Relaxed structures: PtPdAgGa

In PtPdAgGa, every Ag atom was replaced by Li, Cu, Zn or Au. Each began in the structure of PtPdAgGa, and the atoms and the lattice relaxed within its symmetry.

PtPdAgGa (P4mm), relaxed in PBEsol (our DFT code):
{"group": "P4mm", "cell": {"a": 2.889, "c": 7.171}, "sites": [["Ag", "1b", 0.5, 0.5, 0.7214], ["Ga", "1b", 0.5, 0.5, 0.2168], ["Pd", "1a", 0, 0, 0.9977], ["Pt", "1a", 0, 0, 0.4399]]}

PtPdAgGa (P4mm), relaxed in optB86b-vdW (VASP):
{"group": "P4mm", "cell": {"a": 2.911, "c": 7.229}, "sites": [["Ag", "1b", 0.5, 0.5, 0.7217], ["Ga", "1b", 0.5, 0.5, 0.2168], ["Pd", "1a", 0, 0, 0.998], ["Pt", "1a", 0, 0, 0.4394]]}

PtPdAgGa (P4mm), relaxed in vdW-DF2 (VASP):
{"group": "P4mm", "cell": {"a": 3.038, "c": 7.576}, "sites": [["Ag", "1b", 0.5, 0.5, 0.7218], ["Ga", "1b", 0.5, 0.5, 0.2177], ["Pd", "1a", 0, 0, 0.0017], ["Pt", "1a", 0, 0, 0.4347]]}

PtPdAgGa (P4mm), relaxed in r2SCAN+SOC (our DFT code):
{"group": "P4mm", "cell": {"a": 2.903, "c": 7.25}, "sites": [["Ag", "1b", 0.5, 0.5, 0.7213], ["Ga", "1b", 0.5, 0.5, 0.2175], ["Pd", "1a", 0, 0, 0.9997], ["Pt", "1a", 0, 0, 0.4374]]}

PtPdAgGa (P4mm), relaxed in HSE06 (our DFT code):
{"group": "P4mm", "cell": {"a": 2.91, "c": 7.268}, "sites": [["Ag", "1b", 0.5, 0.5, 0.7209], ["Ga", "1b", 0.5, 0.5, 0.2177], ["Pd", "1a", 0, 0, 0.0016], ["Pt", "1a", 0, 0, 0.4357]]}

PtPdAgGa (P4mm), relaxed in HSEsol (our DFT code):
{"group": "P4mm", "cell": {"a": 2.88, "c": 7.172}, "sites": [["Ag", "1b", 0.5, 0.5, 0.7213], ["Ga", "1b", 0.5, 0.5, 0.2172], ["Pd", "1a", 0, 0, 0], ["Pt", "1a", 0, 0, 0.4374]]}

PtPdLiGa (P4mm), unstable to distortion according to a learned potential, relaxed in PBEsol (our DFT code):
{"group": "P4mm", "cell": {"a": 3.057, "c": 5.749}, "sites": [["Ga", "1b", 0.5, 0.5, 0.2189], ["Li", "1b", 0.5, 0.5, 0.7185], ["Pd", "1a", 0, 0, 0.9687], ["Pt", "1a", 0, 0, 0.4698]]}

PtPdLiGa (P4mm), unstable to distortion according to a learned potential, relaxed in optB86b-vdW (VASP):
{"group": "P4mm", "cell": {"a": 3.085, "c": 5.791}, "sites": [["Ga", "1b", 0.5, 0.5, 0.2192], ["Li", "1b", 0.5, 0.5, 0.7184], ["Pd", "1a", 0, 0, 0.969], ["Pt", "1a", 0, 0, 0.4693]]}

PtPdLiGa (P4mm), unstable to distortion according to a learned potential, relaxed in vdW-DF2 (VASP):
{"group": "P4mm", "cell": {"a": 3.235, "c": 5.944}, "sites": [["Ga", "1b", 0.5, 0.5, 0.2215], ["Li", "1b", 0.5, 0.5, 0.7163], ["Pd", "1a", 0, 0, 0.9682], ["Pt", "1a", 0, 0, 0.4699]]}

PtPdLiGa (P4mm), unstable to distortion according to a learned potential, relaxed in r2SCAN+SOC (our DFT code):
{"group": "P4mm", "cell": {"a": 3.068, "c": 5.783}, "sites": [["Ga", "1b", 0.5, 0.5, 0.22], ["Li", "1b", 0.5, 0.5, 0.7177], ["Pd", "1a", 0, 0, 0.9692], ["Pt", "1a", 0, 0, 0.469]]}

PtPdLiGa (P4mm), unstable to distortion according to a learned potential, relaxed in HSEsol (our DFT code):
{"group": "P4mm", "cell": {"a": 3.039, "c": 5.751}, "sites": [["Ga", "1b", 0.5, 0.5, 0.2193], ["Li", "1b", 0.5, 0.5, 0.7189], ["Pd", "1a", 0, 0, 0.969], ["Pt", "1a", 0, 0, 0.4687]]}

PtPdLiGa (P4mm), unstable to distortion according to a learned potential, relaxed in LDA (SIESTA):
{"group": "P4mm", "cell": {"a": 3.03, "c": 5.696}, "sites": [["Ga", "1b", 0.5, 0.5, 0.2175], ["Li", "1b", 0.5, 0.5, 0.7193], ["Pd", "1a", 0, 0, 0.9664], ["Pt", "1a", 0, 0, 0.4727]]}

PtPdCuGa (P4mm), relaxed in PBEsol (our DFT code):
{"group": "P4mm", "cell": {"a": 2.848, "c": 6.736}, "sites": [["Cu", "1b", 0.5, 0.5, 0.7205], ["Ga", "1b", 0.5, 0.5, 0.2163], ["Pd", "1a", 0, 0, 0.973], ["Pt", "1a", 0, 0, 0.4662]]}

PtPdCuGa (P4mm), relaxed in optB86b-vdW (VASP):
{"group": "P4mm", "cell": {"a": 2.879, "c": 6.751}, "sites": [["Cu", "1b", 0.5, 0.5, 0.7207], ["Ga", "1b", 0.5, 0.5, 0.2162], ["Pd", "1a", 0, 0, 0.974], ["Pt", "1a", 0, 0, 0.465]]}

PtPdCuGa (P4mm), relaxed in vdW-DF2 (VASP):
{"group": "P4mm", "cell": {"a": 2.991, "c": 7.078}, "sites": [["Cu", "1b", 0.5, 0.5, 0.7201], ["Ga", "1b", 0.5, 0.5, 0.2171], ["Pd", "1a", 0, 0, 0.9754], ["Pt", "1a", 0, 0, 0.4634]]}

PtPdCuGa (P4mm), relaxed in r2SCAN+SOC (our DFT code):
{"group": "P4mm", "cell": {"a": 2.869, "c": 6.727}, "sites": [["Cu", "1b", 0.5, 0.5, 0.72], ["Ga", "1b", 0.5, 0.5, 0.2167], ["Pd", "1a", 0, 0, 0.974], ["Pt", "1a", 0, 0, 0.4652]]}

PtPdCuGa (P4mm), relaxed in HSEsol (our DFT code):
{"group": "P4mm", "cell": {"a": 2.853, "c": 6.665}, "sites": [["Cu", "1b", 0.5, 0.5, 0.7206], ["Ga", "1b", 0.5, 0.5, 0.2163], ["Pd", "1a", 0, 0, 0.9763], ["Pt", "1a", 0, 0, 0.4627]]}

PtPdCuGa (P4mm), relaxed in LDA (SIESTA):
{"group": "P4mm", "cell": {"a": 2.851, "c": 6.556}, "sites": [["Cu", "1b", 0.5, 0.5, 0.7216], ["Ga", "1b", 0.5, 0.5, 0.2148], ["Pd", "1a", 0, 0, 0.9714], ["Pt", "1a", 0, 0, 0.4682]]}

PtPdZnGa (P4mm), relaxed in PBEsol (our DFT code):
{"group": "P4mm", "cell": {"a": 2.828, "c": 7.066}, "sites": [["Ga", "1b", 0.5, 0.5, 0.2162], ["Pd", "1a", 0, 0, 0.9745], ["Pt", "1a", 0, 0, 0.4642], ["Zn", "1b", 0.5, 0.5, 0.721]]}

PtPdZnGa (P4mm), relaxed in optB86b-vdW (VASP):
{"group": "P4mm", "cell": {"a": 2.851, "c": 7.125}, "sites": [["Ga", "1b", 0.5, 0.5, 0.2162], ["Pd", "1a", 0, 0, 0.9751], ["Pt", "1a", 0, 0, 0.4635], ["Zn", "1b", 0.5, 0.5, 0.7212]]}

PtPdZnGa (P4mm), relaxed in vdW-DF2 (VASP):
{"group": "P4mm", "cell": {"a": 2.981, "c": 7.417}, "sites": [["Ga", "1b", 0.5, 0.5, 0.217], ["Pd", "1a", 0, 0, 0.9718], ["Pt", "1a", 0, 0, 0.4663], ["Zn", "1b", 0.5, 0.5, 0.7208]]}

PtPdZnGa (P4mm), relaxed in r2SCAN+SOC (our DFT code):
{"group": "P4mm", "cell": {"a": 2.841, "c": 7.091}, "sites": [["Ga", "1b", 0.5, 0.5, 0.2168], ["Pd", "1a", 0, 0, 0.9748], ["Pt", "1a", 0, 0, 0.4638], ["Zn", "1b", 0.5, 0.5, 0.7205]]}

PtPdZnGa (P4mm), relaxed in HSEsol (our DFT code):
{"group": "P4mm", "cell": {"a": 2.834, "c": 6.972}, "sites": [["Ga", "1b", 0.5, 0.5, 0.2163], ["Pd", "1a", 0, 0, 0.9763], ["Pt", "1a", 0, 0, 0.4625], ["Zn", "1b", 0.5, 0.5, 0.7208]]}

PtPdZnGa (P4mm), relaxed in LDA (SIESTA):
{"group": "P4mm", "cell": {"a": 2.805, "c": 6.984}, "sites": [["Ga", "1b", 0.5, 0.5, 0.2148], ["Pd", "1a", 0, 0, 0.9717], ["Pt", "1a", 0, 0, 0.4675], ["Zn", "1b", 0.5, 0.5, 0.7218]]}

PtPdAuGa (P4mm), relaxed in PBEsol (our DFT code):
{"group": "P4mm", "cell": {"a": 2.904, "c": 7.14}, "sites": [["Au", "1b", 0.5, 0.5, 0.722], ["Ga", "1b", 0.5, 0.5, 0.2168], ["Pd", "1a", 0, 0, 0.9982], ["Pt", "1a", 0, 0, 0.4388]]}

PtPdAuGa (P4mm), relaxed in optB86b-vdW (VASP):
{"group": "P4mm", "cell": {"a": 2.929, "c": 7.186}, "sites": [["Au", "1b", 0.5, 0.5, 0.7223], ["Ga", "1b", 0.5, 0.5, 0.2169], ["Pd", "1a", 0, 0, 0.9988], ["Pt", "1a", 0, 0, 0.438]]}

PtPdAuGa (P4mm), relaxed in vdW-DF2 (VASP):
{"group": "P4mm", "cell": {"a": 3.058, "c": 7.523}, "sites": [["Au", "1b", 0.5, 0.5, 0.7228], ["Ga", "1b", 0.5, 0.5, 0.218], ["Pd", "1a", 0, 0, 0.0029], ["Pt", "1a", 0, 0, 0.4322]]}

PtPdAuGa (P4mm), relaxed in r2SCAN+SOC (our DFT code):
{"group": "P4mm", "cell": {"a": 2.916, "c": 7.198}, "sites": [["Au", "1b", 0.5, 0.5, 0.7217], ["Ga", "1b", 0.5, 0.5, 0.2174], ["Pd", "1a", 0, 0, 0.9992], ["Pt", "1a", 0, 0, 0.4376]]}

PtPdAuGa (P4mm), relaxed in HSE06 (our DFT code):
{"group": "P4mm", "cell": {"a": 2.927, "c": 7.174}, "sites": [["Au", "1b", 0.5, 0.5, 0.7216], ["Ga", "1b", 0.5, 0.5, 0.2176], ["Pd", "1a", 0, 0, 0.0006], ["Pt", "1a", 0, 0, 0.4361]]}

PtPdAuGa (P4mm), relaxed in HSEsol (our DFT code):
{"group": "P4mm", "cell": {"a": 2.899, "c": 7.097}, "sites": [["Au", "1b", 0.5, 0.5, 0.722], ["Ga", "1b", 0.5, 0.5, 0.217], ["Pd", "1a", 0, 0, 0.9998], ["Pt", "1a", 0, 0, 0.4372]]}

PtPdAuGa (P4mm), relaxed in LDA (SIESTA):
{"group": "P4mm", "cell": {"a": 2.899, "c": 7.016}, "sites": [["Au", "1b", 0.5, 0.5, 0.7226], ["Ga", "1b", 0.5, 0.5, 0.2155], ["Pd", "1a", 0, 0, 0.9978], ["Pt", "1a", 0, 0, 0.44]]}

PtPdZnGa (P4mm), held on the lattice of PtPdAgGa, relaxed in r2SCAN (our DFT code):
{"group": "P4mm", "cell": {"a": 2.907, "c": 7.239}, "sites": [["Ga", "1b", 0.5, 0.5, 0.2179], ["Pd", "1a", 0, 0, 0.9775], ["Pt", "1a", 0, 0, 0.4614], ["Zn", "1b", 0.5, 0.5, 0.7191]]}

PtPdZnGa (P4mm), held on the lattice of PtPdAgGa, relaxed in PBEsol (our DFT code):
{"group": "P4mm", "cell": {"a": 2.889, "c": 7.17}, "sites": [["Ga", "1b", 0.5, 0.5, 0.2169], ["Pd", "1a", 0, 0, 0.9767], ["Pt", "1a", 0, 0, 0.4623], ["Zn", "1b", 0.5, 0.5, 0.72]]}

PtPdZnGa (P4mm), held on the lattice of PtPdAgGa, relaxed in optB86b-vdW (VASP):
{"group": "P4mm", "cell": {"a": 2.911, "c": 7.229}, "sites": [["Ga", "1b", 0.5, 0.5, 0.2169], ["Pd", "1a", 0, 0, 0.977], ["Pt", "1a", 0, 0, 0.4617], ["Zn", "1b", 0.5, 0.5, 0.7202]]}

PtPdZnGa (P4mm), held on the lattice of PtPdAgGa, relaxed in vdW-DF2 (VASP):
{"group": "P4mm", "cell": {"a": 3.039, "c": 7.575}, "sites": [["Ga", "1b", 0.5, 0.5, 0.2184], ["Pd", "1a", 0, 0, 0.9707], ["Pt", "1a", 0, 0, 0.4672], ["Zn", "1b", 0.5, 0.5, 0.7196]]}

PtPdZnGa (P4mm), held on the lattice of PtPdAgGa, relaxed in r2SCAN+SOC (our DFT code):
{"group": "P4mm", "cell": {"a": 2.903, "c": 7.25}, "sites": [["Ga", "1b", 0.5, 0.5, 0.2179], ["Pd", "1a", 0, 0, 0.9775], ["Pt", "1a", 0, 0, 0.4615], ["Zn", "1b", 0.5, 0.5, 0.719]]}

PtPdZnGa (P4mm), held on the lattice of PtPdAgGa, relaxed in HSEsol (our DFT code):
{"group": "P4mm", "cell": {"a": 2.88, "c": 7.172}, "sites": [["Ga", "1b", 0.5, 0.5, 0.2175], ["Pd", "1a", 0, 0, 0.9794], ["Pt", "1a", 0, 0, 0.4599], ["Zn", "1b", 0.5, 0.5, 0.7191]]}

PtPdZnGa (P4mm), held on the lattice of PtPdAgGa, relaxed in LDA (SIESTA):
{"group": "P4mm", "cell": {"a": 2.875, "c": 7.064}, "sites": [["Ga", "1b", 0.5, 0.5, 0.2154], ["Pd", "1a", 0, 0, 0.973], ["Pt", "1a", 0, 0, 0.4671], ["Zn", "1b", 0.5, 0.5, 0.7204]]}
